Relaxed structures: LiF

In LiF, every Li atom was replaced by Na or K. Each began in the structure of LiF, and the atoms and the lattice relaxed within its symmetry.

LiF (Fm-3m), relaxed in LAK (VASP):
{"group": "Fm-3m", "cell": {"a": 3.991}, "sites": [["F", "4b", 0, 0, 0.5], ["Li", "4a", 0, 0, 0]]}

LiF (Fm-3m), relaxed in PBE+D3(BJ) (CP2K):
{"group": "Fm-3m", "cell": {"a": 4.009}, "sites": [["F", "4b", 0, 0, 0.5], ["Li", "4a", 0, 0, 0]]}

KF (Fm-3m), relaxed in LAK (VASP):
{"group": "Fm-3m", "cell": {"a": 5.285}, "sites": [["F", "4b", 0, 0, 0.5], ["K", "4a", 0, 0, 0]]}

KF (Fm-3m), relaxed in PBE+D3(BJ) (CP2K):
{"group": "Fm-3m", "cell": {"a": 5.353}, "sites": [["F", "4b", 0, 0, 0.5], ["K", "4a", 0, 0, 0]]}
